Tetragonal HfTiV2Pd12 from first principles

This crystal was modelled from TiVPd6 (P4/mmm) by replacing 50% of the Ti by Zr in an ordered pattern, then replacing Zr by Hf.

How was it computed?
We optimised the atoms and lattice with plane-wave PBEsol in VASP, keeping the symmetry. We then ran r2SCAN (VASP) on the result. For comparison we relaxed it with the machine-learned potential MACE-MPA-0.

Computing times, on virtual CPUs of a shared Intel Xeon server
Method | k-points | One run
PBEsol (VASP) | 6×6×6 | 4.2 min on 12 CPUs
r2SCAN (VASP) | 6×6×6 | 6.4 min on 12 CPUs
MACE-MPA-0 | n/a | under 1 s on 1 CPU
One run is the wall time to compute the 16-atom cell from scratch, at fixed geometry with those k-points, plus any analysis of its bands, orbitals and charges, which differs between methods.

Bulk HfTiV2Pd12 was computed with parallel spins. At its relaxed geometry under PBEsol, one antiparallel start ends about 25 meV per magnetic atom higher, and no other order was tried.

Where are the atoms?
The crystal is tetragonal (I4/mmm). Its primitive cell in extended XYZ format, in Å:
16
Lattice="-3.8765 3.8765 0 -3.8765 -3.8765 0 3.8765 0 7.7517" pbc="T T T"
Hf 0 0 0
Ti -3.877 0 0
V 0 0 3.86
V -3.877 0 3.892
Pd -1.938 -1.938 0
Pd -1.938 1.938 0
Pd -1.938 -1.938 3.876
Pd -1.938 1.938 3.876
Pd -3.877 -1.922 1.965
Pd -3.877 1.922 1.965
Pd 0 1.922 5.786
Pd 0 -1.922 5.786
Pd -5.799 0 1.965
Pd -1.954 0 1.965
Pd 1.922 0 5.786
Pd -1.922 0 5.786

What does the calculation predict?
Property | Method and value
Formation energy (eV/atom) | PBEsol gives −0.507, MACE-MPA-0 gives −0.491
Spin moment per atom (μB) | PBEsol gives 0.16, r2SCAN gives 0.19
Volume per atom (Å³) | PBEsol gives 14.56, MACE-MPA-0 gives 15.33
Bulk modulus (GPa) | MACE-MPA-0 gives 179

It has no band gap in PBEsol, and the states at the Fermi level are mainly V d and Pd d. r2SCAN-L in the program VASP has no result, as it failed a test of convergence.

What is known of its stability?
At 0 K, MACE-MPA-0 finds no imaginary vibration in a supercell of 64 atoms.